Relaxed structures: Hf3Zr3In

In Hf3Zr3In, one Zr atom in 12 was replaced by Sc or Ti. All runs used one cell of 28 atoms, in which the atoms and the lattice relaxed.

Hf3Zr3In (P63/m), relaxed in r2SCAN:
{"group": "P6_3/m", "cell": {"a": 8.43, "c": 5.139}, "sites": [["Hf", "6h", 0.0631, 0.241, 0.25], ["In", "2c", "1/3", "2/3", 0.25], ["Zr", "6h", 0.0992, 0.4774, 0.75]]}

Hf3Zr3In (P63/m), relaxed in PBEsol:
{"group": "P6_3/m", "cell": {"a": 8.312, "c": 5.1}, "sites": [["Hf", "6h", 0.0622, 0.2411, 0.25], ["In", "2c", "1/3", "2/3", 0.25], ["Zr", "6h", 0.0992, 0.4773, 0.75]]}

Hf3Zr3In (P63/m), relaxed in HSE06:
{"group": "P6_3/m", "cell": {"a": 8.464, "c": 5.133}, "sites": [["Hf", "6h", 0.0633, 0.8215, 0.25], ["In", "2c", "1/3", "2/3", 0.25], ["Zr", "6h", 0.0985, 0.6201, 0.75]]}

Hf3Zr3In (P63/m), relaxed in HSE12s:
{"group": "P6_3/m", "cell": {"a": 8.479, "c": 5.141}, "sites": [["Hf", "6h", 0.0634, 0.2419, 0.25], ["In", "2c", "1/3", "2/3", 0.25], ["Zr", "6h", 0.0988, 0.4787, 0.75]]}

Sc substituting for Zr in Hf3Zr3In (P63/m), 1 in 12, relaxed in r2SCAN:
28
Lattice="8.4259 0.0053 0 -4.2084 7.3051 0 0 0 10.2877" pbc="T T T"
Zr 4.861 0.725 1.286
Hf -0.497 1.747 1.286
Sc 2.453 2.742 1.286
Zr 5.378 3.864 1.286
In 0.017 4.869 1.286
Hf 2.974 6.034 1.286
Hf -2.443 6.85 1.286
In 4.202 2.436 3.848
Hf 6.665 0.459 3.871
Hf 1.255 1.283 3.868
Zr -1.166 3.483 3.854
Zr 1.784 4.586 3.851
Hf 4.705 5.549 3.867
Zr -0.618 6.579 3.857
Zr 4.801 0.713 6.43
Hf -0.487 1.766 6.43
Zr 2.43 2.771 6.43
Zr 5.404 3.805 6.43
In 0.002 4.867 6.43
Hf 2.938 6.002 6.43
Hf -2.444 6.842 6.43
Hf 6.665 0.459 8.989
Hf 1.255 1.283 8.992
In 4.202 2.436 9.012
Zr -1.166 3.483 9.005
Zr 1.784 4.586 9.009
Hf 4.705 5.549 8.992
Zr -0.618 6.579 9.003

Sc substituting for Zr in Hf3Zr3In (P63/m), 1 in 12, relaxed in PBEsol:
28
Lattice="8.3083 0.0104 0 -4.1452 7.197 0 0 0 10.2089" pbc="T T T"
Zr 4.794 0.718 1.276
Hf -0.501 1.717 1.276
Sc 2.419 2.705 1.276
Zr 5.312 3.81 1.276
In 0.021 4.795 1.276
Hf 2.931 5.939 1.276
Hf -2.401 6.754 1.276
Hf 6.565 0.452 3.841
Hf 1.236 1.275 3.836
In 4.144 2.406 3.818
Zr -1.149 3.434 3.826
Zr 1.765 4.516 3.823
Hf 4.652 5.471 3.836
Zr -0.599 6.49 3.826
Zr 4.739 0.705 6.381
Hf -0.487 1.739 6.381
Zr 2.394 2.727 6.381
Zr 5.326 3.754 6.381
In 0.005 4.796 6.381
Hf 2.904 5.91 6.381
Hf -2.4 6.747 6.381
Hf 6.565 0.452 8.92
Hf 1.236 1.275 8.925
In 4.144 2.406 8.943
Zr -1.149 3.434 8.936
Zr 1.765 4.516 8.938
Hf 4.652 5.471 8.926
Zr -0.599 6.49 8.935

Sc substituting for Zr in Hf3Zr3In (P63/m), 1 in 12, relaxed in HSE06:
28
Lattice="8.464 0.0022 0 -4.2301 7.3363 0 0 0 10.2753" pbc="T T T"
Zr 4.871 0.717 1.284
Hf -0.499 1.762 1.284
Sc 2.468 2.758 1.284
Zr 5.405 3.868 1.284
In 0.012 4.89 1.284
Hf 2.983 6.053 1.284
Hf -2.452 6.877 1.284
In 4.223 2.442 3.848
Zr -1.182 3.505 3.848
Zr 1.786 4.599 3.846
Hf 6.691 0.463 3.868
Hf 1.267 1.29 3.87
Hf 4.724 5.563 3.866
Zr -0.613 6.606 3.851
Zr 4.797 0.703 6.422
Hf -0.488 1.787 6.422
Zr 2.446 2.81 6.422
Zr 5.449 3.805 6.422
In -0.002 4.888 6.422
Hf 2.941 6.023 6.422
Hf -2.449 6.864 6.422
Hf 6.691 0.463 8.976
Hf 1.267 1.29 8.975
In 4.223 2.442 8.996
Zr -1.182 3.505 8.996
Zr 1.786 4.599 8.998
Hf 4.724 5.563 8.978
Zr -0.613 6.606 8.993

Ti substituting for Zr in Hf3Zr3In (P63/m), 1 in 12, relaxed in r2SCAN:
28
Lattice="8.3643 -0.009 0 -4.1899 7.3262 0 0 0 10.2361" pbc="T T T"
Zr 4.721 0.739 1.28
Hf -0.45 1.791 1.28
Ti 2.399 2.761 1.28
Zr 5.263 3.851 1.28
In -0.008 4.87 1.28
Hf 2.901 6.009 1.28
Hf -2.432 6.867 1.28
Hf 6.616 0.458 3.821
Hf 1.317 1.319 3.804
In 4.175 2.439 3.816
Zr -1.186 3.486 3.837
Zr 1.792 4.469 3.796
Hf 4.66 5.572 3.846
Zr -0.582 6.567 3.844
Zr 4.794 0.774 6.398
Hf -0.479 1.747 6.398
Zr 2.401 2.787 6.398
Zr 5.328 3.853 6.398
In 0 4.872 6.398
Hf 2.866 6.014 6.398
Hf -2.442 6.885 6.398
Hf 4.66 5.572 8.949
Hf 6.616 0.458 8.974
Hf 1.317 1.319 8.991
In 4.175 2.439 8.98
Zr -1.186 3.486 8.958
Zr 1.792 4.469 9
Zr -0.582 6.567 8.951

Ti substituting for Zr in Hf3Zr3In (P63/m), 1 in 12, relaxed in PBEsol:
28
Lattice="8.2452 -0.0135 0 -4.1343 7.2359 0 0 0 10.1507" pbc="T T T"
Zr 4.657 0.739 1.269
Hf -0.449 1.765 1.269
Ti 2.363 2.737 1.269
Zr 5.182 3.812 1.269
In -0.013 4.806 1.269
Hf 2.851 5.923 1.269
Hf -2.393 6.796 1.269
Hf 6.516 0.434 3.791
Hf 1.302 1.311 3.77
In 4.122 2.405 3.785
Zr -1.165 3.43 3.804
Zr 1.767 4.397 3.763
Hf 4.594 5.503 3.814
Zr -0.574 6.476 3.811
Zr 4.723 0.773 6.344
Hf -0.481 1.719 6.344
Zr 2.356 2.762 6.344
Zr 5.244 3.814 6.344
In -0.012 4.812 6.344
Hf 2.813 5.928 6.344
Hf -2.408 6.814 6.344
Hf 6.516 0.434 8.898
Hf 1.302 1.311 8.918
In 4.122 2.405 8.903
Zr -1.165 3.43 8.884
Zr 1.767 4.397 8.925
Hf 4.594 5.503 8.875
Zr -0.574 6.476 8.878

Ti substituting for Zr in Hf3Zr3In (P63/m), 1 in 12, relaxed in HSE06:
28
Lattice="8.4033 -0.0083 0 -4.2089 7.3534 0 0 0 10.2197" pbc="T T T"
Zr 4.741 0.741 1.277
Hf -0.454 1.805 1.277
Ti 2.412 2.768 1.277
Zr 5.293 3.859 1.277
In -0.01 4.892 1.277
Hf 2.915 6.025 1.277
Hf -2.441 6.895 1.277
Hf 6.639 0.461 3.816
Hf 1.329 1.33 3.803
In 4.196 2.449 3.812
Zr -1.204 3.512 3.828
Zr 1.797 4.472 3.787
Hf 4.681 5.583 3.842
Zr -0.573 6.603 3.834
Zr 4.8 0.767 6.387
Hf -0.482 1.765 6.387
Zr 2.417 2.811 6.387
Zr 5.367 3.854 6.387
In -0.001 4.89 6.387
Hf 2.876 6.034 6.387
Hf -2.443 6.907 6.387
Zr -1.204 3.512 8.947
Hf 4.681 5.583 8.933
Zr -0.573 6.603 8.941
Hf 6.639 0.461 8.958
Hf 1.329 1.33 8.972
In 4.196 2.449 8.963
Zr 1.797 4.472 8.988

Ti substituting for Zr in Hf3Zr3In (P63/m), 1 in 12, relaxed in HSE12s:
28
Lattice="8.4124 -0.0022 0 -4.208 7.3621 0 0 0 10.2386" pbc="T T T"
Zr 4.742 0.743 1.28
Hf -0.456 1.806 1.28
Ti 2.413 2.769 1.28
Zr 5.293 3.863 1.28
In -0.005 4.898 1.28
Hf 2.926 6.038 1.28
Hf -2.438 6.898 1.28
Hf 6.646 0.473 3.824
Hf 1.329 1.333 3.81
In 4.2 2.457 3.819
Zr -1.199 3.523 3.834
Zr 1.803 4.487 3.794
Hf 4.692 5.597 3.85
Zr -0.567 6.614 3.842
Zr 4.805 0.769 6.399
Hf -0.481 1.766 6.399
Zr 2.425 2.814 6.399
Zr 5.375 3.856 6.399
In 0.006 4.896 6.399
Hf 2.887 6.045 6.399
Hf -2.44 6.91 6.399
Hf 4.692 5.597 8.949
Hf 6.646 0.473 8.974
Hf 1.329 1.333 8.988
In 4.2 2.457 8.979
Zr -1.199 3.523 8.964
Zr 1.803 4.487 9.005
Zr -0.567 6.614 8.957
